Relaxed structures: CuAlS2

In CuAlS2, one S atom in 16 was replaced by O, Sb or Te. All runs used one cell of 32 atoms, in which the atoms and the lattice relaxed.

O substituting for S in CuAlS2 (I-42d), 1 in 16, relaxed in r2SCAN (VASP):
32
Lattice="5.2969 5.3058 0.0245 -5.2969 5.3058 -0.0245 0.0488 -5.3058 10.3598" pbc="T T T"
Al -2.661 2.671 0.001
Al -2.651 7.919 -0.008
Cu -0.062 5.307 0.075
S -1.336 1.319 1.261
S -3.948 3.983 1.295
S 1.405 3.998 1.305
S -1.476 6.593 1.381
Cu -0.244 2.945 2.34
Cu -0.01 7.911 2.544
Al 2.683 5.319 2.623
Al -2.844 5.364 2.751
O 1.343 0.758 3.891
S -1.365 4.051 3.905
S 4.05 4.051 3.877
S 1.343 6.607 3.891
Al 0.232 0.058 5.007
Cu -2.602 2.605 5.214
Al 0.002 5.319 5.159
Cu 2.929 2.945 5.442
S -1.136 1.287 6.376
S 1.336 -1.322 6.462
S 4.021 1.319 6.522
S 1.28 3.998 6.477
Cu -2.55 0.001 7.682
Al 0.05 -2.635 7.756
Cu 2.658 -0.026 7.822
Al 0.039 2.613 7.766
S -3.908 1.356 9
S -1.282 -1.355 9.059
S 1.345 1.356 9.117
S -1.282 3.909 9.059
Cu 0.076 5.279 10.32

O substituting for S in CuAlS2 (I-42d), 1 in 16, relaxed in PBEsol (VASP):
32
Lattice="5.264 5.2681 0.0207 -5.264 5.2681 -0.0207 0.0409 -5.2681 10.3574" pbc="T T T"
Al -2.642 2.652 0.006
Cu -0.059 5.263 0.078
S -1.3 1.301 1.256
S -3.946 3.957 1.299
S 1.381 3.969 1.298
S -1.436 6.54 1.379
Cu -0.254 2.931 2.329
Cu -0.008 7.855 2.546
Al 2.666 5.282 2.623
Al -2.828 5.336 2.751
O 1.331 0.792 3.889
S -1.364 3.996 3.903
S 4.027 3.996 3.875
S 1.331 6.586 3.889
Al 0.227 0.068 5.007
Cu -2.594 2.586 5.212
Al -0.003 5.282 5.156
Cu 2.917 2.931 5.449
S -1.165 1.272 6.379
S 1.345 -1.311 6.459
S 3.963 1.301 6.523
S 1.282 3.969 6.481
Cu -2.542 -0.005 7.68
Al 0.04 -2.616 7.751
Cu 2.627 -0.025 7.821
Al 0.026 2.59 7.769
S -3.886 1.318 8.994
S -1.28 -1.322 9.058
S 1.325 1.318 9.121
S -1.28 3.912 9.058
Al -2.587 2.59 10.346
Cu 0.077 5.244 10.315

Sb substituting for S in CuAlS2 (I-42d), 1 in 16, spin-polarized, relaxed in r2SCAN (VASP):
32
Lattice="5.3397 5.3362 -0.0315 -5.3397 5.3362 0.0315 -0.0627 -5.3362 10.5858" pbc="T T T"
Al -2.631 7.99 0.016
Cu -0.011 10.623 0.037
S 1.429 4.064 1.236
S -1.294 6.638 1.244
S -1.388 1.319 1.315
S -3.949 3.921 1.3
Cu -0.136 2.893 2.447
Al -2.615 5.292 2.533
Al 2.67 5.346 2.647
Cu -0.014 7.987 2.633
S 4.007 4.034 3.936
Sb 1.311 1.502 3.962
S -1.384 4.034 3.987
S 1.311 6.607 3.962
Cu -2.703 2.65 5.322
Al -0.048 5.346 5.276
Al -0.101 -0.045 5.422
Cu 2.759 2.893 5.477
S 4.011 1.319 6.608
S 1.232 -1.416 6.655
S -1.423 1.302 6.711
S 1.193 4.064 6.688
Cu 2.634 -0.049 7.887
Al -0.085 2.654 7.939
Al -0.034 -2.723 7.988
Cu -2.75 -0.01 8.057
S 1.297 1.349 9.169
S -1.39 -1.43 9.27
S -1.39 3.946 9.27
S -4.077 1.349 9.372
Cu -0.029 -0.01 10.484
Al 2.595 2.613 10.522

Sb substituting for S in CuAlS2 (I-42d), 1 in 16, spin-polarized, relaxed in PBEsol (VASP) (doubtful):
32
Lattice="5.283 5.2846 -0.0265 -5.283 5.2846 0.0265 -0.0518 -5.2846 10.6282" pbc="T T T"
Al -2.607 7.918 0.021
Cu -0.015 10.517 0.04
S 1.379 4.034 1.246
S -1.346 1.307 1.313
S -3.943 3.868 1.297
S -1.254 6.574 1.251
Cu -0.156 2.873 2.461
Al -2.6 5.234 2.525
Cu -0.012 7.9 2.644
Al 2.646 5.296 2.66
Sb 1.301 1.513 3.979
S -1.379 3.97 4.008
S 3.981 3.97 3.95
S 1.301 6.573 3.979
Cu -2.669 2.616 5.34
Al -0.044 5.296 5.298
Al -0.08 -0.05 5.46
Cu 2.759 2.873 5.497
S 3.949 1.307 6.645
S 1.263 -1.416 6.687
S -1.427 1.29 6.734
S 1.223 4.034 6.712
Cu 2.618 -0.052 7.917
Al -0.025 -2.704 8.028
Al -0.074 2.633 7.963
Cu -2.716 0 8.094
S 1.294 1.308 9.193
S -1.366 -1.384 9.306
S -1.366 3.936 9.306
S -4.027 1.308 9.42
Cu -0.017 0 10.519
Al 2.576 2.581 10.559

Te substituting for S in CuAlS2 (I-42d), 1 in 16, relaxed in r2SCAN (VASP):
32
Lattice="5.3499 5.3483 -0.0104 -5.3499 5.3483 0.0104 -0.0207 -5.3483 10.5608" pbc="T T T"
Al -2.654 8.022 0.012
Cu -0.007 10.659 0.019
S -1.411 1.322 1.281
S -3.955 3.953 1.285
S 1.407 4.064 1.257
S -1.317 6.678 1.266
Cu -0.144 2.842 2.447
Al -2.574 5.26 2.52
Al 2.671 5.36 2.635
Cu 0.005 8.017 2.637
S 4.007 4.048 3.936
Te 1.33 1.427 3.958
S -1.348 4.048 3.98
S 1.33 6.634 3.958
Cu -2.695 2.668 5.289
Al -0.011 5.36 5.281
Al -0.117 -0.089 5.406
Cu 2.803 2.842 5.469
S 1.264 -1.395 6.641
S 4.07 1.322 6.634
S -1.373 1.329 6.66
S 1.252 4.064 6.658
Cu 2.667 -0.037 7.896
Al -0.036 2.674 7.913
Al 0.002 -2.718 7.974
Cu -2.706 0.005 8
S -1.356 -1.412 9.243
S 1.321 1.365 9.166
S -1.356 3.957 9.243
S -4.032 1.365 9.321
Cu -0.005 0.005 10.486
Al 2.637 2.63 10.502

Te substituting for S in CuAlS2 (I-42d), 1 in 16, relaxed in PBEsol (VASP):
32
Lattice="5.3032 5.3069 -0.0086 -5.3032 5.3069 0.0086 -0.017 -5.3069 10.5384" pbc="T T T"
Al -2.631 7.961 0.015
Cu -0.012 10.577 0.024
S -1.371 1.315 1.276
S -3.955 3.918 1.282
S 1.366 4.037 1.256
S -1.278 6.624 1.263
Cu -0.153 2.828 2.441
Al -2.552 5.211 2.512
Al 2.65 5.321 2.632
Cu 0.004 7.946 2.628
Te 1.319 1.438 3.95
S 3.981 3.989 3.92
S 1.319 6.613 3.95
S -1.342 3.989 3.979
Cu -2.668 2.639 5.28
Al -0.011 5.321 5.268
Al -0.112 -0.096 5.396
Cu 2.792 2.828 5.459
S 1.291 -1.388 6.626
S -1.387 1.317 6.645
S 4.01 1.315 6.623
S 1.273 4.037 6.644
Cu 2.65 -0.037 7.876
Al -0.034 2.654 7.893
Al 0.008 -2.696 7.96
Cu -2.683 0.007 7.987
S 1.315 1.326 9.139
S -1.341 -1.37 9.223
S -1.341 3.955 9.223
S -3.996 1.326 9.307
Cu 0.002 0.007 10.46
Al 2.614 2.611 10.478
